Relaxed structures: TaNb2N3

In TaNb2N3, every N atom was replaced by C or P. Each began in the structure of TaNb2N3, and the atoms and the lattice relaxed within its symmetry.

TaNb2P3 (I4/mmm), unstable to distortion according to a learned potential, relaxed in r2SCAN (VASP):
{"group": "I4/mmm", "cell": {"a": 3.575, "c": 15.217}, "sites": [["Nb", "4e", 0, 0, 0.3273], ["P", "2b", 0, 0, 0.5], ["P", "4e", 0, 0, 0.1639], ["Ta", "2a", 0, 0, 0]]}

TaNb2P3 (I4/mmm), unstable to distortion according to a learned potential, relaxed in PBEsol (VASP):
{"group": "I4/mmm", "cell": {"a": 3.548, "c": 15.072}, "sites": [["Nb", "4e", 0, 0, 0.3297], ["P", "2b", 0, 0, 0.5], ["P", "4e", 0, 0, 0.1649], ["Ta", "2a", 0, 0, 0]]}

TaNb2C3 (I4/mmm), held on the lattice of TaNb2N3, relaxed in r2SCAN (VASP):
{"group": "I4/mmm", "cell": {"a": 3.114, "c": 13.319}, "sites": [["C", "2b", 0, 0, 0.5], ["C", "4e", 0, 0, 0.1646], ["Nb", "4e", 0, 0, 0.3305], ["Ta", "2a", 0, 0, 0]]}
